Relaxed structures from a DFT study of O on P's site in AlP (F-43m)

They can include metastable forms and reference structures, such as a clean host or a free molecule. Learned potentials proposed many of the starting structures, and made any amorphous part.

A periodic cell (Al27OP26, charge +1), relaxed in DD-RSH-CAM:
54
Lattice="-8.2175 0 8.2175 0 8.2175 8.2175 -8.2175 8.2175 0" pbc="T T T"
Al -8.103 8.323 0.289
Al -5.766 8.322 2.626
Al -8.105 10.663 2.627
P -4.107 4.118 4.09
P -6.912 6.861 4.091
P -9.577 9.53 4.096
Al -2.681 2.765 5.417
Al -5.461 5.535 5.417
Al -8.254 8.18 5.528
Al -5.493 10.938 5.478
P -6.875 4.158 6.794
P -4.109 6.86 6.844
P -12.28 9.574 6.8
P -9.57 12.333 6.843
P -9.627 6.814 6.89
P -6.864 9.572 6.854
Al -5.154 3.072 7.888
Al -2.679 5.535 8.195
Al -5.487 8.215 8.224
Al -8.217 10.947 8.224
Al -2.741 10.938 8.232
Al -5.491 13.689 8.229
Al -8.231 5.464 8.254
Al -10.971 8.207 8.257
P -9.521 4.009 9.61
P -6.854 6.843 9.59
P -12.428 6.917 9.606
P -9.59 9.582 9.593
P -4.118 9.572 9.602
P -6.862 12.321 9.6
P -12.277 12.374 9.609
P -9.573 15.078 9.647
O -15.359 9.287 9.882
Al -10.952 5.477 10.944
Al -5.517 5.463 10.967
Al -8.222 8.207 10.96
Al -10.969 10.912 10.967
Al -5.486 10.947 10.955
Al -8.253 13.639 10.989
Al -11.009 16.397 10.991
P -9.59 6.847 12.327
P -12.425 9.561 12.257
P -6.855 9.582 12.327
P -15.09 12.227 12.258
P -9.624 12.284 12.361
P -12.372 15.032 12.363
Al -10.956 8.221 13.696
Al -5.519 8.207 13.709
Al -8.231 10.911 13.707
Al -16.424 13.695 13.691
Al -10.99 13.663 13.726
P -12.352 12.299 15.089
P -9.521 9.56 15.165
P -15.086 15.134 15.165

A periodic cell (Al27OP26, charge -1), relaxed in DD-RSH-CAM:
54
Lattice="-8.2175 0 8.2175 0 8.2175 8.2175 -8.2175 8.2175 0" pbc="T T T"
Al -8.092 8.178 0.276
Al -5.756 8.181 2.61
Al -5.475 2.726 2.748
Al -10.923 8.242 2.791
P -9.451 9.672 3.97
P -4.089 4.107 4.095
P -6.896 6.807 4.133
Al -8.271 8.242 5.443
Al -10.921 10.926 5.442
Al -8.218 2.728 5.541
Al -10.981 5.487 5.502
Al -5.456 5.491 5.455
Al -13.696 8.273 5.566
P -6.86 4.193 6.814
P -4.099 6.872 6.835
P -6.858 9.587 6.831
P -9.574 12.325 6.825
P -9.644 6.908 6.858
P -12.432 9.729 6.952
Al -10.909 2.74 8.239
Al -8.258 5.508 8.203
Al -2.715 5.494 8.191
Al -5.481 8.229 8.217
Al -11.045 8.272 8.216
Al -8.228 10.945 8.213
Al -5.47 13.661 8.208
Al -5.703 2.912 8.443
P -9.498 4.059 9.606
P -12.388 6.866 9.593
P -6.851 6.862 9.588
P -9.615 9.597 9.595
P -4.094 9.585 9.595
P -6.859 12.311 9.597
P -12.296 12.415 9.594
P -9.61 15.024 9.637
O -15.37 8.913 9.888
Al -15.944 10.718 10.467
Al -10.93 5.456 10.928
Al -8.223 8.226 10.959
Al -11.023 10.948 10.954
Al -8.261 13.629 11.003
Al -13.682 13.729 10.996
P -12.449 9.529 12.231
P -15.086 12.281 12.236
P -9.592 6.854 12.328
P -6.858 9.595 12.351
P -9.639 12.271 12.376
P -12.338 15.127 12.383
Al -13.72 10.962 13.647
Al -10.956 8.248 13.689
Al -16.408 13.676 13.667
P -12.322 12.281 15.06
P -15.073 15.083 15.125
P -9.497 9.525 15.182

A periodic cell (Al27OP26, net moment 1 μB), relaxed in DD-RSH-CAM:
54
Lattice="-8.2175 0 8.2175 0 8.2175 8.2175 -8.2175 8.2175 0" pbc="T T T"
Al -2.728 2.726 0.01
Al -5.487 5.484 0.006
Al -8.085 8.337 0.295
Al -5.773 8.338 2.606
Al -8.083 10.656 2.605
P -4.101 4.119 4.08
P -6.883 6.859 4.095
P -9.57 9.556 4.089
Al -2.695 2.763 5.434
Al -5.459 5.512 5.436
Al -8.218 2.72 5.51
Al -13.71 8.221 5.506
Al -8.25 8.183 5.506
Al -5.49 10.945 5.466
P -6.836 4.147 6.811
P -4.108 6.866 6.845
P -12.292 9.612 6.811
P -6.862 9.577 6.847
P -9.559 12.338 6.838
P -9.617 6.821 6.884
Al -5.393 2.825 8.132
Al -8.22 5.446 8.233
Al -2.696 5.514 8.196
Al -10.986 8.221 8.229
Al -5.485 8.218 8.223
Al -8.219 10.948 8.223
P -9.52 4.018 9.618
P -6.849 6.838 9.586
P -12.421 6.925 9.606
P -9.597 9.585 9.591
P -4.11 9.578 9.6
P -6.859 12.328 9.595
P -12.291 12.364 9.571
P -9.573 15.078 9.622
O -15.412 9.226 9.934
Al -10.952 5.486 10.935
Al -8.215 8.214 10.952
Al -10.99 10.938 10.954
Al -5.486 10.949 10.957
Al -13.713 13.664 10.956
Al -8.249 13.659 10.989
Al -10.987 16.401 10.988
P -9.588 6.858 12.325
P -12.422 9.557 12.254
P -6.855 9.585 12.334
P -15.097 12.236 12.255
P -9.617 12.286 12.354
P -12.366 15.038 12.354
Al -10.959 8.232 13.696
Al -16.413 13.704 13.688
Al -10.978 13.672 13.715
P -12.344 12.307 15.081
P -9.518 9.555 15.157
P -15.088 15.142 15.157
